Relaxed structures: WMoN2

A uniaxial stress strained WMoN2 along [100]. Positive strain is tensile. Indices refer to the conventional cell of the ordered crystal (Imm2). On the hexagonal axes of the simpler crystal in which Mo and W aren't told apart, [100] is of the type <11-20>. The atoms and the rest of the lattice relaxed, so that the only stress is the imposed one.

WMoN2 (Imm2), -1% uniaxial strain along [100], relaxed in r2SCAN (VASP):
{"group": "Imm2", "cell": {"a": 2.823, "b": 11.478, "c": 4.954}, "sites": [["Mo", "4d", 0, 0.1241, 0.0093], ["N", "2a", 0, 0, 0.3398], ["N", "2b", 0, 0.5, 0.3254], ["N", "4d", 0, 0.2463, 0.6683], ["W", "4d", 0, 0.374, 0.9898]]}

WMoN2 (Imm2), -1% uniaxial strain along [100], relaxed in PBEsol (VASP):
{"group": "Imm2", "cell": {"a": 2.802, "b": 11.413, "c": 4.92}, "sites": [["Mo", "4d", 0, 0.3758, 0.0011], ["N", "2a", 0, 0, 0.3266], ["N", "2b", 0, 0.5, 0.3364], ["N", "4d", 0, 0.2506, 0.6687], ["W", "4d", 0, 0.1258, 0.9988]]}

WMoN2 (Imm2), -0.5% uniaxial strain along [100], relaxed in r2SCAN (VASP):
{"group": "Imm2", "cell": {"a": 2.837, "b": 11.455, "c": 4.956}, "sites": [["Mo", "4d", 0, 0.1241, 0.0114], ["N", "2a", 0, 0, 0.3412], ["N", "2b", 0, 0.5, 0.3262], ["N", "4d", 0, 0.2455, 0.6675], ["W", "4d", 0, 0.3739, 0.9874]]}

WMoN2 (Imm2), -0.5% uniaxial strain along [100], relaxed in PBEsol (VASP):
{"group": "Imm2", "cell": {"a": 2.816, "b": 11.401, "c": 4.913}, "sites": [["Mo", "4d", 0, 0.1242, 0.9989], ["N", "2a", 0, 0, 0.6627], ["N", "2b", 0, 0.5, 0.6727], ["N", "4d", 0, 0.2493, 0.3322], ["W", "4d", 0, 0.3742, 0.0012]]}

WMoN2 (Imm2), +0.5% uniaxial strain along [100], relaxed in r2SCAN (VASP):
{"group": "Imm2", "cell": {"a": 2.866, "b": 11.428, "c": 4.946}, "sites": [["Mo", "4d", 0, 0.1242, 0.9875], ["N", "2a", 0, 0, 0.6566], ["N", "2b", 0, 0.5, 0.6723], ["N", "4d", 0, 0.2451, 0.334], ["W", "4d", 0, 0.3739, 0.014]]}

WMoN2 (Imm2), +0.5% uniaxial strain along [100], relaxed in PBEsol (VASP):
{"group": "Imm2", "cell": {"a": 2.845, "b": 11.376, "c": 4.9}, "sites": [["Mo", "4d", 0, 0.1242, 0.0013], ["N", "2a", 0, 0, 0.3392], ["N", "2b", 0, 0.5, 0.3289], ["N", "4d", 0, 0.2492, 0.666], ["W", "4d", 0, 0.3742, 0.9986]]}

WMoN2 (Imm2), +1% uniaxial strain along [100], relaxed in r2SCAN (VASP):
{"group": "Imm2", "cell": {"a": 2.88, "b": 11.417, "c": 4.939}, "sites": [["Mo", "4d", 0, 0.1243, 0.9871], ["N", "2a", 0, 0, 0.6555], ["N", "2b", 0, 0.5, 0.6715], ["N", "4d", 0, 0.2448, 0.3348], ["W", "4d", 0, 0.3739, 0.0146]]}

WMoN2 (Imm2), +1% uniaxial strain along [100], relaxed in PBEsol (VASP):
{"group": "Imm2", "cell": {"a": 2.859, "b": 11.364, "c": 4.893}, "sites": [["Mo", "4d", 0, 0.1242, 0.9986], ["N", "2a", 0, 0, 0.6599], ["N", "2b", 0, 0.5, 0.6704], ["N", "4d", 0, 0.2491, 0.3348], ["W", "4d", 0, 0.3742, 0.0015]]}

WMoN2 (Imm2), +1% uniaxial strain along [100], other dimensions held, relaxed in r2SCAN (VASP):
{"group": "Imm2", "cell": {"a": 2.88, "b": 11.44, "c": 4.951}, "sites": [["Mo", "4d", 0, 0.1243, 0.0137], ["N", "2a", 0, 0, 0.3444], ["N", "2b", 0, 0.5, 0.3284], ["N", "4d", 0, 0.2446, 0.6654], ["W", "4d", 0, 0.3738, 0.9845]]}

WMoN2 (Imm2), +1% uniaxial strain along [100], other dimensions held, relaxed in PBEsol (VASP):
{"group": "Imm2", "cell": {"a": 2.859, "b": 11.388, "c": 4.906}, "sites": [["Mo", "4d", 0, 0.1242, 0.0015], ["N", "2a", 0, 0, 0.3399], ["N", "2b", 0, 0.5, 0.3292], ["N", "4d", 0, 0.2491, 0.6655], ["W", "4d", 0, 0.3743, 0.9984]]}
